Relaxed structures: YPtSn

In YPtSn, one Y atom in 9 was replaced by La, Er or Ta. All runs used one cell of 27 atoms, in which the atoms and the lattice relaxed.

YPtSn (P31m), relaxed in r2SCAN:
{"group": "P31m", "cell": {"a": 7.485, "c": 4.015}, "sites": [["Pt", "1a", 0, 0, 0.0005], ["Pt", "2b", "1/3", "2/3", 0.4994], ["Sn", "3c", 0, 0.2588, 0.5003], ["Y", "3c", 0, 0.5949, 0.9999]]}

YPtSn (P31m), relaxed in PBEsol:
{"group": "P31m", "cell": {"a": 7.432, "c": 3.972}, "sites": [["Pt", "1a", 0, 0, 0.0004], ["Pt", "2b", "1/3", "2/3", 0.4995], ["Sn", "3c", 0, 0.2592, 0.5003], ["Y", "3c", 0, 0.5946, 0.9999]]}

YPtSn (P31m), relaxed in HSE06:
{"group": "P31m", "cell": {"a": 7.475, "c": 3.997}, "sites": [["Pt", "1a", 0, 0, 0.0004], ["Pt", "2b", "1/3", "2/3", 0.4996], ["Sn", "3c", 0, 0.258, 0.5003], ["Y", "3c", 0, 0.5945, 0.9999]]}

YPtSn (P31m), relaxed in HSE12:
{"group": "P31m", "cell": {"a": 7.47, "c": 3.99}, "sites": [["Pt", "1a", 0, 0, 0.9996], ["Pt", "2b", "1/3", "2/3", 0.5004], ["Sn", "3c", 0, 0.7422, 0.4998], ["Y", "3c", 0, 0.4055, 0.0001]]}

La substituting for Y in YPtSn (P31m), 1 in 9, relaxed in r2SCAN:
27
Lattice="7.507 0.002 4.0393 -3.7523 6.4991 4.0403 -3.7552 -6.5002 4.0393" pbc="T T T"
Sn -0.974 -1.674 2.019
Sn 1.937 0.006 2.019
Sn -0.959 1.661 2.09
Y -2.234 -3.859 4.034
Y 1.518 -2.63 4.007
Pt 0.004 -0.008 4.046
Y 4.459 0.005 4.034
Y -3.046 -0.012 4.051
Y 1.534 2.632 4.051
Y -2.246 3.891 4.068
Pt -0.017 -4.349 5.978
Pt 3.775 -2.16 5.978
Sn -0.974 -1.679 6.044
Sn 1.941 0.004 6.044
Sn -0.973 1.686 6.046
Pt -3.736 -2.161 6.137
Sn -5.572 0.02 6.079
Pt -3.759 2.169 6.058
Pt 3.739 2.155 6.137
Pt 0.001 4.34 6.058
Sn 2.769 4.835 6.079
Pt 3.733 -6.465 8.087
La 1.557 -2.697 8.086
Y -3.037 -0.004 8.071
Pt -0.007 0.012 8.068
Y 1.522 2.628 8.071
Sn -0.96 1.663 10.046

La substituting for Y in YPtSn (P31m), 1 in 9, relaxed in PBEsol:
27
Lattice="7.4501 0.0027 3.9974 -3.7233 6.4489 3.9985 -3.7274 -6.4506 3.9974" pbc="T T T"
Sn -0.969 -1.662 1.997
Sn 1.924 0.008 1.997
Sn -0.955 1.654 2.07
Y -2.22 -3.825 3.992
Y 1.508 -2.611 3.964
Y -3.027 -0.015 4.009
Pt 0.005 -0.009 4.005
Y 4.422 0.01 3.992
Y 1.526 2.614 4.009
Y -2.228 3.858 4.027
Pt -0.013 -4.313 5.918
Pt 3.741 -2.145 5.918
Sn -0.968 -1.67 5.982
Sn -5.529 0.016 6.016
Sn 1.93 0.003 5.982
Sn -0.966 1.674 5.984
Pt -3.731 2.152 5.996
Pt 0.002 4.308 5.996
Sn 2.75 4.796 6.016
Pt -3.712 -2.146 6.072
Pt 3.715 2.142 6.072
Pt 3.701 -6.411 8.003
La 1.547 -2.679 8.001
Y -3.016 -0.006 7.987
Pt -0.003 0.006 7.984
Y 1.513 2.609 7.987
Sn -0.955 1.654 9.939

La substituting for Y in YPtSn (P31m), 1 in 9, relaxed in HSE06:
27
Lattice="7.4984 0.0023 4.0184 -3.7478 6.4914 4.0194 -3.7512 -6.4927 4.0184" pbc="T T T"
Sn -0.97 -1.667 2.007
Sn 1.928 0.007 2.007
Sn -0.957 1.657 2.079
Y -2.233 -3.85 4.011
Y 1.517 -2.628 3.985
Y -3.045 -0.014 4.031
Pt 0.005 -0.008 4.025
Y 4.451 0.009 4.011
Y 1.535 2.63 4.031
Y -2.242 3.884 4.049
Pt -0.017 -4.345 5.945
Pt 3.771 -2.158 5.945
Sn -0.969 -1.673 6.013
Sn -5.572 0.018 6.047
Sn 1.933 0.002 6.013
Sn -0.969 1.679 6.015
Pt -3.755 2.167 6.027
Pt 0.001 4.336 6.027
Sn 2.77 4.834 6.047
Pt -3.73 -2.158 6.109
Pt 3.734 2.152 6.109
Pt 3.728 -6.457 8.045
La 1.556 -2.695 8.044
Y -3.035 -0.004 8.029
Pt -0.005 0.009 8.027
Y 1.521 2.626 8.029
Sn -0.958 1.659 9.994

Ta substituting for Y in YPtSn (P31m), 1 in 9, relaxed in r2SCAN:
27
Lattice="7.4277 -0.0275 3.9884 -3.7474 6.4907 4.0065 -3.69 -6.4463 3.9884" pbc="T T T"
Sn -0.967 1.674 1.866
Sn -0.97 -1.708 2.035
Sn 1.965 -0.014 2.035
Y -2.97 0.158 3.943
Y 1.348 2.652 3.943
Y -2.095 -3.936 4.016
Y 4.456 -0.153 4.016
Pt 0.004 -0.008 4.003
Y -2.213 3.833 3.951
Pt -3.7 6.408 4.006
Y 1.521 -2.634 4.075
Pt -3.835 -2.158 5.589
Pt 3.786 2.242 5.589
Sn -1.036 -1.653 5.977
Sn -5.478 0.01 5.971
Sn 1.949 0.07 5.977
Sn -0.981 1.699 6.039
Pt -3.716 2.173 6.002
Pt -0.024 4.305 6.002
Sn 2.731 4.749 5.971
Sn 2.779 -4.814 6.091
Pt 0.094 -4.187 6.36
Pt 3.579 -2.175 6.36
Ta 1.405 -2.434 7.975
Pt 0.042 -0.073 7.978
Y -3.022 0.028 8.02
Y 1.487 2.631 8.02

Ta substituting for Y in YPtSn (P31m), 1 in 9, relaxed in PBEsol:
27
Lattice="7.3876 -0.0248 3.933 -3.7261 6.4539 3.953 -3.6723 -6.4102 3.933" pbc="T T T"
Sn -0.967 1.675 1.831
Sn -0.971 -1.7 2.015
Sn 1.958 -0.009 2.015
Pt -0.003 0.006 3.946
Y -2.955 0.171 3.888
Y 1.33 2.645 3.888
Y -2.199 3.809 3.9
Y -2.075 -3.923 3.962
Y 1.512 -2.619 4.017
Y 4.434 -0.165 3.962
Pt -3.676 6.367 3.954
Pt -3.797 -2.143 5.507
Pt 3.754 2.217 5.507
Sn -1.029 -1.648 5.893
Sn -5.445 0.004 5.887
Sn 1.942 0.067 5.893
Pt -3.694 2.163 5.922
Pt -0.027 4.281 5.922
Sn 2.719 4.718 5.887
Sn 2.759 -4.778 6.01
Sn -0.976 1.691 5.959
Pt 0.082 -4.181 6.276
Pt 3.58 -2.161 6.276
Ta 1.394 -2.415 7.861
Pt 0.029 -0.051 7.871
Y -3.011 0.028 7.91
Y 1.481 2.622 7.91

Ta substituting for Y in YPtSn (P31m), 1 in 9, relaxed in HSE06:
27
Lattice="7.4287 -0.0234 3.9571 -3.744 6.4848 3.9744 -3.6941 -6.4451 3.9571" pbc="T T T"
Sn -0.969 1.678 1.842
Sn -0.971 -1.703 2.023
Sn 1.96 -0.011 2.023
Y -2.972 0.156 3.911
Y 1.351 2.651 3.911
Y -2.21 3.827 3.923
Y -2.101 -3.936 3.984
Y 1.519 -2.631 4.038
Y 4.459 -0.149 3.984
Pt -0.002 0.003 3.968
Pt -3.695 6.4 3.975
Pt -3.827 -2.157 5.551
Pt 3.782 2.236 5.551
Sn -1.028 -1.652 5.928
Sn -5.485 0 5.921
Sn 1.944 0.064 5.928
Sn 2.743 4.75 5.921
Sn -0.977 1.692 5.993
Pt -3.716 2.166 5.957
Pt -0.018 4.301 5.957
Sn 2.776 -4.808 6.05
Pt 0.088 -4.194 6.306
Pt 3.588 -2.173 6.306
Ta 1.405 -2.434 7.912
Pt 0.037 -0.064 7.916
Y -3.025 0.025 7.958
Y 1.491 2.633 7.958

Ta substituting for Y in YPtSn (P31m), 1 in 9, relaxed in HSE12:
27
Lattice="7.4243 -0.0221 3.948 -3.7404 6.4785 3.9646 -3.693 -6.4407 3.948" pbc="T T T"
Sn -0.968 1.677 1.837
Sn -0.97 -1.7 2.019
Sn 1.957 -0.01 2.019
Y -2.969 0.154 3.902
Y 1.351 2.648 3.902
Y -2.208 3.824 3.914
Y -2.103 -3.934 3.975
Y 1.517 -2.627 4.027
Y 4.458 -0.145 3.975
Pt -0.002 0.004 3.958
Pt -3.691 6.393 3.966
Pt -3.824 -2.157 5.541
Pt 3.78 2.234 5.541
Sn -1.026 -1.65 5.914
Sn -5.484 -0.003 5.906
Sn 1.942 0.063 5.914
Pt -3.714 2.161 5.944
Pt -0.015 4.297 5.944
Sn 2.745 4.748 5.906
Sn 2.774 -4.804 6.037
Sn -0.975 1.688 5.979
Pt 0.086 -4.191 6.288
Pt 3.587 -2.171 6.288
Ta 1.404 -2.432 7.893
Pt 0.037 -0.064 7.897
Y -3.023 0.025 7.94
Y 1.49 2.631 7.94
